Relaxed structures: TaMo3S5Se3

The amount of In in TaMo3S5Se3 was varied, by putting it in place of one Mo atom (next to 6 S) in cells of 36 and 24 atoms. In each cell the atoms and the lattice relaxed.

TaMo3S5Se3 (P3m1), spin-polarized, relaxed in rev-vdW-DF2 (VASP):
{"group": "P3m1", "cell": {"a": 3.255, "c": 25.062}, "sites": [["Mo", "1b", "1/3", "2/3", 0.3737], ["Mo", "1c", "2/3", "1/3", 0.1211], ["Mo", "1c", "2/3", "1/3", 0.6252], ["S", "1b", "1/3", "2/3", 0.0603], ["S", "1c", "2/3", "1/3", 0.3122], ["S", "1c", "2/3", "1/3", 0.4352], ["S", "1c", "2/3", "1/3", 0.814], ["S", "1c", "2/3", "1/3", 0.9411], ["Se", "1b", "1/3", "2/3", 0.1891], ["Se", "1b", "1/3", "2/3", 0.5577], ["Se", "1b", "1/3", "2/3", 0.6928], ["Ta", "1b", "1/3", "2/3", 0.8776]]}

In substituting for Mo (next to 6 S) in TaMo3S5Se3 (P3m1), 11.1% In, spin-polarized, relaxed in rev-vdW-DF2 (VASP):
{"group": "P31m", "cell": {"a": 5.719, "c": 24.871}, "sites": [["In", "1a", 0, 0, 0.3735], ["Mo", "2b", "1/3", "2/3", 0.3744], ["Mo", "3c", 0, 0.3331, 0.6245], ["Mo", "3c", 0, 0.3333, 0.1214], ["S", "1a", 0, 0, 0.0609], ["S", "2b", "1/3", "2/3", 0.0608], ["S", "3c", 0, 0.3333, 0.9408], ["S", "3c", 0, 0.3333, 0.8142], ["S", "3c", 0, 0.3684, 0.4382], ["S", "3c", 0, 0.3695, 0.3101], ["Se", "1a", 0, 0, 0.1896], ["Se", "1a", 0, 0, 0.5569], ["Se", "1a", 0, 0, 0.6919], ["Se", "2b", "1/3", "2/3", 0.1892], ["Se", "2b", "1/3", "2/3", 0.5574], ["Se", "2b", "1/3", "2/3", 0.6919], ["Ta", "1a", 0, 0, 0.8775], ["Ta", "2b", "1/3", "2/3", 0.8776]]}
